Trigonal Li8GeO6 from first principles

This crystal was built from Li8SnO6 (R-3) by replacing Sn by Ge.

How was it computed?
We optimised the atoms and lattice with plane-wave PBEsol in VASP, keeping the symmetry. We then ran the hybrid PBE0@PBE (GPAW) and r2SCAN (VASP) on the result. For comparison we relaxed it with the machine-learned potential SevenNet-l3i5.

Computing times, on virtual CPUs of a shared server
Method | k-points | One run
PBEsol (VASP) | 6×6×6 | not given
r2SCAN (VASP) | 6×6×6 | not given
PBE0@PBE (GPAW) | 3×3×3 | 81 s on 2 CPUs
SevenNet-l3i5 | n/a | 1.4 s on 1 CPU
One run is the wall time to compute the 15-atom cell from scratch, at fixed geometry with those k-points, plus any analysis of its bands, orbitals and charges, which differs between methods.

Where are the atoms?
The crystal is trigonal (R-3). Its primitive cell in POSCAR format:
Li8GeO6
1.0
2.6656 1.539 4.8956
-2.6656 1.539 4.8956
0 -3.0779 4.8956
Li O Ge
8 6 1
Direct
0.5054 0.2389 0.9025
0.2389 0.9025 0.5054
0.9025 0.5054 0.2389
0.4946 0.7611 0.0975
0.7611 0.0975 0.4946
0.0975 0.4946 0.7611
0.6579 0.6579 0.6579
0.3421 0.3421 0.3421
0.7718 0.3697 0.09
0.6303 0.91 0.2282
0.91 0.2282 0.6303
0.2282 0.6303 0.91
0.3697 0.09 0.7718
0.09 0.7718 0.3697
0 0 0

Ge has 6 O at 1.96 Å.

What is known of its stability?
At 0 K, SevenNet-l3i5 finds no imaginary vibration at the zone centre.

What does the calculation predict?
Property | Method and value
Band gap (eV) | PBEsol gives 4.24, PBE0@PBE gives 6.71, r2SCAN gives 4.95
Formation energy (eV/atom) | PBEsol gives −1.946, SevenNet-l3i5 gives −1.859
Volume per atom (Å³) | PBEsol gives 8.03, SevenNet-l3i5 gives 8.38
Bulk modulus (GPa) | SevenNet-l3i5 gives 95
Harmonic-mean electron mass (m_e) | PBEsol gives 0.646

In PBEsol the gap is direct; the valence edge is mainly O p. The force field rigid-ion Morse disagrees on the bulk modulus, giving 143 GPa.